Relaxed structures: Sc5ZrRh4

In Sc5ZrRh4, one Sc atom in 20 (site 1 of 3) was replaced by Ti or Y. All runs used one cell of 40 atoms, in which the atoms and the lattice relaxed.

Sc5ZrRh4 (P4/mmm), relaxed in PBEsol:
{"group": "P4/mmm", "cell": {"a": 3.19, "c": 17.128}, "sites": [["Rh", "2h", 0.5, 0.5, 0.093], ["Rh", "2h", 0.5, 0.5, 0.2791], ["Sc", "1a", 0, 0, 0], ["Sc", "2g", 0, 0, 0.1863], ["Sc", "2g", 0, 0, 0.3711], ["Zr", "1d", 0.5, 0.5, 0.5]]}

Ti substituting for Sc (site 1 of 3) in Sc5ZrRh4 (P4/mmm), 1 in 20, relaxed in r2SCAN:
{"group": "I4/mmm", "cell": {"a": 6.425, "c": 34.647}, "sites": [["Rh", "16m", 0.2446, 0.2446, 0.0449], ["Rh", "16m", 0.2496, 0.2496, 0.3618], ["Sc", "2b", 0, 0, 0.5], ["Sc", "4c", 0, 0.5, 0], ["Sc", "4e", 0, 0, 0.0923], ["Sc", "4e", 0, 0, 0.1842], ["Sc", "4e", 0, 0, 0.3157], ["Sc", "4e", 0, 0, 0.4079], ["Sc", "8g", 0, 0.5, 0.0922], ["Sc", "8g", 0, 0.5, 0.1843], ["Ti", "2a", 0, 0, 0], ["Zr", "8f", 0.25, 0.25, 0.25]]}

Ti substituting for Sc (site 1 of 3) in Sc5ZrRh4 (P4/mmm), 1 in 20, relaxed in PBEsol:
{"group": "I4/mmm", "cell": {"a": 6.373, "c": 34.182}, "sites": [["Rh", "16m", 0.2448, 0.2448, 0.0452], ["Rh", "16m", 0.2495, 0.2495, 0.361], ["Sc", "2b", 0, 0, 0.5], ["Sc", "4c", 0, 0.5, 0], ["Sc", "4e", 0, 0, 0.0929], ["Sc", "4e", 0, 0, 0.1853], ["Sc", "4e", 0, 0, 0.3146], ["Sc", "4e", 0, 0, 0.4074], ["Sc", "8g", 0, 0.5, 0.0928], ["Sc", "8g", 0, 0.5, 0.1854], ["Ti", "2a", 0, 0, 0], ["Zr", "8f", 0.25, 0.25, 0.25]]}

Y substituting for Sc (site 1 of 3) in Sc5ZrRh4 (P4/mmm), 1 in 20, relaxed in r2SCAN:
{"group": "I4/mmm", "cell": {"a": 6.462, "c": 34.756}, "sites": [["Rh", "16m", 0.2455, 0.2455, 0.4524], ["Rh", "16m", 0.2499, 0.2499, 0.1395], ["Sc", "2b", 0, 0, 0.5], ["Sc", "4c", 0, 0.5, 0], ["Sc", "4e", 0, 0, 0.094], ["Sc", "4e", 0, 0, 0.1851], ["Sc", "4e", 0, 0, 0.3151], ["Sc", "4e", 0, 0, 0.4066], ["Sc", "8g", 0, 0.5, 0.0932], ["Sc", "8g", 0, 0.5, 0.1848], ["Y", "2a", 0, 0, 0], ["Zr", "8f", 0.25, 0.25, 0.25]]}

Y substituting for Sc (site 1 of 3) in Sc5ZrRh4 (P4/mmm), 1 in 20, relaxed in PBEsol:
{"group": "I4/mmm", "cell": {"a": 6.407, "c": 34.298}, "sites": [["Rh", "16m", 0.2456, 0.2456, 0.4522], ["Rh", "16m", 0.2498, 0.2498, 0.1403], ["Sc", "2b", 0, 0, 0.5], ["Sc", "4c", 0, 0.5, 0], ["Sc", "4e", 0, 0, 0.0945], ["Sc", "4e", 0, 0, 0.1861], ["Sc", "4e", 0, 0, 0.3141], ["Sc", "4e", 0, 0, 0.406], ["Sc", "8g", 0, 0.5, 0.0938], ["Sc", "8g", 0, 0.5, 0.1858], ["Y", "2a", 0, 0, 0], ["Zr", "8f", 0.25, 0.25, 0.25]]}
